Computed properties of Y2ScGe2 (P4/mbm)

The starting structure is a calculated one from the Alexandria database (agm003015395).

Method
The geometry is from r2SCAN (our DFT code, 500 eV cutoff) under symmetry constraints. Single-point runs followed with the hybrid HSE06 (our DFT code). Values from PBEsol (our DFT code) and the machine-learned potential SevenNet-0 follow a separate relaxation.

Computing times, on virtual CPUs of a shared AMD EPYC server
Method | k-points | One run
r2SCAN (our DFT code) | 5×5×8 | 63 s on 1 CPU
r2SCAN (VASP) | 5×5×8 | not given
PBEsol (our DFT code) | 5×5×8 | 41 s on 1 CPU
r2SCAN+SOC (our DFT code) | 5×5×8 | 85 s on 2 CPUs
HSE06 (our DFT code) | 5×5×8 | 66 s on 8 CPUs
HISS (our DFT code) | 5×5×8 | 52 s on 8 CPUs
SevenNet-0 | n/a | under 1 s on 1 CPU
One run is the wall time to compute the 10-atom cell from scratch, at fixed geometry with those k-points, plus any analysis of its bands, orbitals and charges, which differs between methods.

HSE06 tends to make a metal's bands too wide and its moments too large, so a GGA is often nearer to measurement. The density of states is a broadened average over interpolated bands, and can be 20% or more from the value at the Fermi level itself.

Structure
The crystal is tetragonal (P4/mbm). Its primitive cell in extended XYZ format, in Å:
10
Lattice="7.3315 0 0 0 7.3315 0 0 0 4.2654" pbc="T T T"
Sc 0 0 2.133
Sc 3.666 3.666 2.133
Ge 2.724 6.389 2.133
Ge 4.608 0.942 2.133
Ge 0.942 2.724 2.133
Ge 6.389 4.608 2.133
Y 1.272 4.938 0
Y 6.059 2.393 0
Y 2.393 1.272 0
Y 4.938 6.059 0

Properties
Property | Method and value
Formation energy (eV/atom) | r2SCAN gives −0.950, PBEsol gives −0.906, SevenNet-0 gives −0.894
Volume per atom (Å³) | r2SCAN gives 22.93, PBEsol gives 22.18, SevenNet-0 gives 23.28
Bulk modulus (GPa) | PBEsol gives 84, SevenNet-0 gives 73
Density of states at E_F (states/eV per atom) | r2SCAN gives 0.75, HSE06 gives 0.57, PBEsol gives 0.77
Shear modulus (GPa) | PBEsol gives 57, SevenNet-0 gives 24
Debye temperature from elasticity (K) | PBEsol gives 378, SevenNet-0 gives 251
Highest phonon at Γ (cm⁻¹) | PBEsol gives 216, SevenNet-0 gives 159

It has no band gap in r2SCAN, and the states at the Fermi level are mainly Y d and Sc d. It has none in HSE06 or HISS either.

Stability
At 0 K, PBEsol finds no imaginary vibration at the zone centre.